Relaxed structures: Ba2TiRuO6

Biaxial strain was applied to Ba2TiRuO6 in the (100) plane. Positive strain is tensile. The atoms and the rest of the lattice relaxed, so that the only stress is the imposed one.

Ba2TiRuO6 (P4/mmm), +0.5% biaxial strain in the (100) plane, spin-polarized, relaxed in PBE (VASP):
{"group": "Pmmm", "cell": {"a": 4.002, "b": 4.039, "c": 8.158}, "sites": [["Ba", "2q", 0, 0, 0.2481], ["O", "1b", 0.5, 0, 0], ["O", "1d", 0.5, 0, 0.5], ["O", "1e", 0, 0.5, 0], ["O", "1g", 0, 0.5, 0.5], ["O", "2t", 0.5, 0.5, 0.2459], ["Ru", "1h", 0.5, 0.5, 0.5], ["Ti", "1f", 0.5, 0.5, 0]]}

Ba2TiRuO6 (P4/mmm), +1% biaxial strain in the (100) plane, spin-polarized, relaxed in PBE (VASP):
{"group": "Pmmm", "cell": {"a": 3.985, "b": 4.059, "c": 8.199}, "sites": [["Ba", "2q", 0, 0, 0.2481], ["O", "1b", 0.5, 0, 0], ["O", "1d", 0.5, 0, 0.5], ["O", "1e", 0, 0.5, 0], ["O", "1g", 0, 0.5, 0.5], ["O", "2t", 0.5, 0.5, 0.2459], ["Ru", "1h", 0.5, 0.5, 0.5], ["Ti", "1f", 0.5, 0.5, 0]]}

Ba2TiRuO6 (P4/mmm), +1.5% biaxial strain in the (100) plane, spin-polarized, relaxed in PBE (VASP):
{"group": "Pmmm", "cell": {"a": 3.968, "b": 4.079, "c": 8.239}, "sites": [["Ba", "2q", 0, 0, 0.2481], ["O", "1b", 0.5, 0, 0], ["O", "1d", 0.5, 0, 0.5], ["O", "1e", 0, 0.5, 0], ["O", "1g", 0, 0.5, 0.5], ["O", "2t", 0.5, 0.5, 0.2459], ["Ru", "1h", 0.5, 0.5, 0.5], ["Ti", "1f", 0.5, 0.5, 0]]}

Ba2TiRuO6 (P4/mmm), +1.5% biaxial strain in the (100) plane, other dimensions held, spin-polarized, relaxed in PBE (VASP):
{"group": "Pmmm", "cell": {"a": 4.019, "b": 4.079, "c": 8.239}, "sites": [["Ba", "2q", 0, 0, 0.248], ["O", "1b", 0.5, 0, 0], ["O", "1d", 0.5, 0, 0.5], ["O", "1e", 0, 0.5, 0], ["O", "1g", 0, 0.5, 0.5], ["O", "2t", 0.5, 0.5, 0.2458], ["Ru", "1h", 0.5, 0.5, 0.5], ["Ti", "1f", 0.5, 0.5, 0]]}
